Crystal record: Ga2SeTe2 (C2/m)

This crystal was modelled from Sb2SeTe2 (C2/m; itself made from Sb2Te3 by substitution) by replacing Sb by Ga.

VASP relaxed the cell in PBE+D3(BJ), with PBE PAW potentials (Ga_d, Se, Te), a 450 eV cutoff, Gaussian smearing of 0.1 eV.

Computing times, on virtual CPUs of a shared server
Method | k-points | One run
PBE+D3(BJ) (VASP) | 9×9×4 | 3.2 min on 6 CPUs
One run is the wall time to compute the 10-atom cell from scratch, at fixed geometry with those k-points, plus any analysis of its bands, orbitals and charges, which differs between methods.

The cell's proportions changed by 23% as it relaxed. A machine-learned potential finds that this structure, once disturbed, distorts and gains at least 92 meV per atom. The density of states is a broadened average over interpolated bands, and can be 20% or more from the value at the Fermi level itself.

Property | PBE+D3(BJ)
Formation energy (eV/atom) | −0.195
Volume per atom (Å³) | 26.08
Density of states at E_F (states/eV per atom) | 0.34

It has no band gap in PBE+D3(BJ).

The crystal is monoclinic, C2/m (No. 12), with a = 14.928 Å, b = 3.800 Å, c = 9.555 Å, β = 105.8°. Its sites are Se 4i (0.5698, 0, 0.349); Ga 4i (0.0345, 0, 0.730), 4i (0.2477, 0, 0.159); Te 4i (0.1859, 0, 0.633), 4i (0.3792, 0, 0.009).